Relaxed structures: H6AlO4I

In H6AlO4I, one Al atom in 4 was replaced by Si, Ga or Cd. All runs used one cell of 48 atoms, in which the atoms and the lattice relaxed.

H6AlO4I (C2/c), relaxed in r2SCAN+rVV10+SOC:
{"group": "C2/c", "cell": {"a": 9.554, "b": 13.48, "c": 5.169, "beta": 121.97}, "sites": [["Al", "4e", 0, 0.0488, 0.75], ["H", "8f", 0.0905, 0.2122, 0.6201], ["H", "8f", 0.2238, 0.0723, 0.3146], ["H", "8f", 0.2461, 0.1452, 0.8026], ["I", "4e", 0, 0.3522, 0.25], ["O", "8f", 0.1222, 0.0395, 0.1702], ["O", "8f", 0.1392, 0.16, 0.7761]]}

Si substituting for Al in H6AlO4I (C2/c), 1 in 4, relaxed in r2SCAN (doubtful):
{"group": "C2", "cell": {"a": 9.597, "b": 13.952, "c": 9.623, "beta": 115.44}, "sites": [["Al", "2a", 0, 0.1754, 0], ["Al", "4c", 0.248, 0.0756, 0.2475], ["H", "4c", 0.0245, 0.7608, 0.2838], ["H", "4c", 0.0296, 0.2681, 0.783], ["H", "4c", 0.0355, 0.0562, 0.812], ["H", "4c", 0.0477, 0.5601, 0.3284], ["H", "4c", 0.0595, 0.3345, 0.1521], ["H", "4c", 0.0689, 0.8258, 0.6483], ["H", "4c", 0.1876, 0.417, 0.5969], ["H", "4c", 0.1962, 0.9168, 0.1008], ["H", "4c", 0.213, 0.6946, 0.9368], ["H", "4c", 0.2142, 0.9804, 0.463], ["H", "4c", 0.2168, 0.4838, 0.9666], ["H", "4c", 0.2329, 0.2002, 0.4515], ["I", "2a", 0, 0.7809, 0], ["I", "2b", 0, 0.2757, 0.5], ["I", "4c", 0.2494, 0.971, 0.7472], ["O", "4c", 0.0084, 0.7733, 0.3777], ["O", "4c", 0.0156, 0.2819, 0.8758], ["O", "4c", 0.0333, 0.5892, 0.6501], ["O", "4c", 0.0384, 0.0898, 0.1625], ["O", "4c", 0.2005, 0.6638, 0.5823], ["O", "4c", 0.2141, 0.1641, 0.0937], ["O", "4c", 0.2312, 0.471, 0.8735], ["O", "4c", 0.2387, 0.9707, 0.375], ["Si", "2b", 0, 0.6702, 0.5]]}

Si substituting for Al in H6AlO4I (C2/c), 1 in 4, relaxed in PBEsol:
{"group": "C2", "cell": {"a": 9.514, "b": 13.843, "c": 9.496, "beta": 114.46}, "sites": [["Al", "2a", 0, 0.176, 0], ["Al", "4c", 0.2482, 0.0751, 0.2472], ["H", "4c", 0.0218, 0.7616, 0.2776], ["H", "4c", 0.0252, 0.2689, 0.7761], ["H", "4c", 0.0375, 0.0547, 0.8093], ["H", "4c", 0.0507, 0.5584, 0.3268], ["H", "4c", 0.0632, 0.3367, 0.1535], ["H", "4c", 0.0698, 0.8286, 0.6484], ["H", "4c", 0.1843, 0.4145, 0.597], ["H", "4c", 0.193, 0.9146, 0.0992], ["H", "4c", 0.2104, 0.6964, 0.9391], ["H", "4c", 0.2194, 0.9792, 0.4699], ["H", "4c", 0.2218, 0.4832, 0.9746], ["H", "4c", 0.2301, 0.2017, 0.4532], ["I", "2a", 0, 0.7814, 0], ["I", "2b", 0, 0.2764, 0.5], ["I", "4c", 0.2473, 0.9699, 0.7454], ["O", "4c", 0.0096, 0.7752, 0.3766], ["O", "4c", 0.0148, 0.2838, 0.8736], ["O", "4c", 0.0326, 0.5893, 0.6525], ["O", "4c", 0.038, 0.09, 0.1649], ["O", "4c", 0.2014, 0.6638, 0.5807], ["O", "4c", 0.2147, 0.1642, 0.0911], ["O", "4c", 0.2318, 0.4693, 0.8764], ["O", "4c", 0.2389, 0.9684, 0.3758], ["Si", "2b", 0, 0.671, 0.5]]}

Si substituting for Al in H6AlO4I (C2/c), 1 in 4, relaxed in r2SCAN+rVV10+SOC:
{"group": "C2", "cell": {"a": 9.514, "b": 13.689, "c": 9.604, "beta": 115.32}, "sites": [["Al", "2a", 0, 0.1765, 0], ["Al", "4c", 0.2479, 0.0748, 0.2475], ["H", "4c", 0.028, 0.7622, 0.2853], ["H", "4c", 0.0335, 0.2695, 0.7844], ["H", "4c", 0.038, 0.0553, 0.8128], ["H", "4c", 0.0498, 0.5594, 0.3285], ["H", "4c", 0.0582, 0.3378, 0.1529], ["H", "4c", 0.0691, 0.8285, 0.6495], ["H", "4c", 0.1887, 0.4138, 0.5963], ["H", "4c", 0.1975, 0.9139, 0.0999], ["H", "4c", 0.21, 0.9786, 0.4611], ["H", "4c", 0.2107, 0.6956, 0.9363], ["H", "4c", 0.2128, 0.4828, 0.9652], ["H", "4c", 0.2305, 0.2006, 0.4514], ["I", "2a", 0, 0.7787, 0], ["I", "2b", 0, 0.2723, 0.5], ["I", "4c", 0.2495, 0.9738, 0.7472], ["O", "4c", 0.0102, 0.7755, 0.3784], ["O", "4c", 0.0184, 0.2845, 0.8768], ["O", "4c", 0.0322, 0.5882, 0.6493], ["O", "4c", 0.0369, 0.0891, 0.1616], ["O", "4c", 0.2019, 0.6646, 0.5833], ["O", "4c", 0.2154, 0.1654, 0.0949], ["O", "4c", 0.2285, 0.4688, 0.8727], ["O", "4c", 0.2359, 0.968, 0.3738], ["Si", "2b", 0, 0.671, 0.5]]}

Ga substituting for Al in H6AlO4I (C2/c), 1 in 4, relaxed in r2SCAN (doubtful):
{"group": "C2", "cell": {"a": 9.724, "b": 13.869, "c": 9.602, "beta": 114.25}, "sites": [["Al", "2a", 0, 0.1715, 0], ["Al", "4c", 0.2474, 0.0767, 0.2469], ["Ga", "2b", 0, 0.6731, 0.5], ["H", "4c", 0.0232, 0.267, 0.7796], ["H", "4c", 0.0243, 0.7714, 0.2764], ["H", "4c", 0.0285, 0.5516, 0.3041], ["H", "4c", 0.0323, 0.0529, 0.8097], ["H", "4c", 0.0622, 0.8363, 0.6547], ["H", "4c", 0.0644, 0.3317, 0.1524], ["H", "4c", 0.1825, 0.9165, 0.0944], ["H", "4c", 0.1875, 0.4171, 0.5992], ["H", "4c", 0.215, 0.1972, 0.4379], ["H", "4c", 0.2201, 0.6958, 0.9419], ["H", "4c", 0.2261, 0.9825, 0.4694], ["H", "4c", 0.2291, 0.4809, 0.9731], ["I", "2a", 0, 0.7777, 0], ["I", "2b", 0, 0.2797, 0.5], ["I", "4c", 0.2487, 0.4716, 0.2498], ["O", "4c", 0.0115, 0.2804, 0.8739], ["O", "4c", 0.0171, 0.7872, 0.3724], ["O", "4c", 0.0392, 0.086, 0.1617], ["O", "4c", 0.0444, 0.5856, 0.6701], ["O", "4c", 0.208, 0.1623, 0.0856], ["O", "4c", 0.2158, 0.6622, 0.5919], ["O", "4c", 0.2372, 0.9687, 0.3749], ["O", "4c", 0.2416, 0.4677, 0.8792]]}

Ga substituting for Al in H6AlO4I (C2/c), 1 in 4, relaxed in PBEsol:
{"group": "C2", "cell": {"a": 9.61, "b": 13.824, "c": 9.464, "beta": 113.02}, "sites": [["Al", "2a", 0, 0.172, 0], ["Al", "4c", 0.2474, 0.0762, 0.2467], ["Ga", "2b", 0, 0.6733, 0.5], ["H", "4c", 0.0215, 0.2677, 0.7737], ["H", "4c", 0.0222, 0.7717, 0.2708], ["H", "4c", 0.0321, 0.551, 0.3014], ["H", "4c", 0.0357, 0.052, 0.8074], ["H", "4c", 0.0658, 0.8372, 0.6557], ["H", "4c", 0.0671, 0.3331, 0.1535], ["H", "4c", 0.18, 0.9151, 0.0936], ["H", "4c", 0.1842, 0.4161, 0.598], ["H", "4c", 0.2118, 0.1979, 0.4407], ["H", "4c", 0.2167, 0.6964, 0.9447], ["H", "4c", 0.2282, 0.9822, 0.4753], ["H", "4c", 0.2304, 0.4803, 0.9788], ["I", "2a", 0, 0.7797, 0], ["I", "2b", 0, 0.2813, 0.5], ["I", "4c", 0.2478, 0.4697, 0.2492], ["O", "4c", 0.0115, 0.2818, 0.8719], ["O", "4c", 0.0167, 0.7884, 0.3704], ["O", "4c", 0.0382, 0.0862, 0.1638], ["O", "4c", 0.0435, 0.586, 0.6731], ["O", "4c", 0.209, 0.1619, 0.083], ["O", "4c", 0.2168, 0.6617, 0.5895], ["O", "4c", 0.2377, 0.9678, 0.377], ["O", "4c", 0.2413, 0.4664, 0.8809]]}

Ga substituting for Al in H6AlO4I (C2/c), 1 in 4, relaxed in r2SCAN+rVV10+SOC:
{"group": "C2", "cell": {"a": 9.715, "b": 13.522, "c": 9.567, "beta": 114.34}, "sites": [["Al", "2a", 0, 0.173, 0], ["Al", "4c", 0.2473, 0.0756, 0.2469], ["Ga", "2b", 0, 0.6743, 0.5], ["H", "4c", 0.0254, 0.2696, 0.7798], ["H", "4c", 0.0264, 0.7735, 0.2768], ["H", "4c", 0.029, 0.5502, 0.3038], ["H", "4c", 0.0329, 0.0516, 0.8096], ["H", "4c", 0.0617, 0.8407, 0.6559], ["H", "4c", 0.0642, 0.3363, 0.1541], ["H", "4c", 0.1826, 0.9121, 0.093], ["H", "4c", 0.1874, 0.4127, 0.5979], ["H", "4c", 0.2147, 0.1986, 0.4386], ["H", "4c", 0.2196, 0.6971, 0.9425], ["H", "4c", 0.2244, 0.9801, 0.469], ["H", "4c", 0.2271, 0.4786, 0.9728], ["I", "2a", 0, 0.7719, 0], ["I", "2b", 0, 0.2747, 0.5], ["I", "4c", 0.2487, 0.4762, 0.2499], ["O", "4c", 0.0127, 0.2841, 0.8738], ["O", "4c", 0.0184, 0.7905, 0.3725], ["O", "4c", 0.039, 0.0848, 0.1612], ["O", "4c", 0.0443, 0.5843, 0.6699], ["O", "4c", 0.2081, 0.1635, 0.0855], ["O", "4c", 0.2157, 0.6635, 0.5919], ["O", "4c", 0.2365, 0.9654, 0.3748], ["O", "4c", 0.2405, 0.4643, 0.8791]]}
